LiScN2F2 (P21/c)

This crystal was built from LiScN2Cl2 (P21/c; itself made from MgO2 by substitution) by replacing Cl by F.

Quantum ESPRESSO relaxed the cell in PBEsol, with GBRV 1.5 ultrasoft PBEsol pseudopotentials, cutoffs of 45 Ry for the orbitals and 360 Ry for the density, and Gaussian smearing of 0.1 eV. A copy was also relaxed with the machine-learned potential PET-MAD-S 1.6.

Computing times, on virtual CPUs of a shared server
Method | k-points | One run
PBEsol (Quantum ESPRESSO) | 7×6×5 | 93 s on 6 CPUs
PET-MAD-S 1.6 | n/a | under 1 s on 1 CPU
One run is the wall time to compute the 12-atom cell from scratch, at fixed geometry with those k-points, plus any analysis of its bands, orbitals and charges, which differs between methods.

The cell's proportions changed by 28% as it relaxed. The density of states is a broadened average over interpolated bands, and can be 20% or more from the value at the Fermi level itself.

The crystal is monoclinic (P21/c). Its primitive cell in extended XYZ format, in Å:
12
Lattice="5.0753 0 -0.46 0 5.03 0 -0.492 0 5.4648" pbc="T T T"
Li 2.538 2.515 -0.23
Li 2.292 0 2.502
N 1.571 0.391 5.259
N 2.766 2.906 2.479
N 1.817 2.124 2.526
N 3.012 4.639 -0.254
F 0.458 4.308 1.889
F 4.371 1.793 0.383
F 0.212 3.237 4.621
F 4.125 0.722 3.116
Sc -0.246 2.515 2.732
Sc 0 0 0

At 0 K, PET-MAD-S 1.6 finds no imaginary vibration at the zone centre.

Formation energy (eV/atom): PBEsol gives −1.943, PET-MAD-S 1.6 gives −2.085
Volume per atom (Å³): PBEsol gives 11.53, PET-MAD-S 1.6 gives 11.62
Bulk modulus (GPa): PET-MAD-S 1.6 gives 57
Density of states within 0.4 eV of E_F (states/eV per atom): PBEsol gives 0.39

It has no band gap in PBEsol, and the states at the Fermi level are mainly N p and Sc d.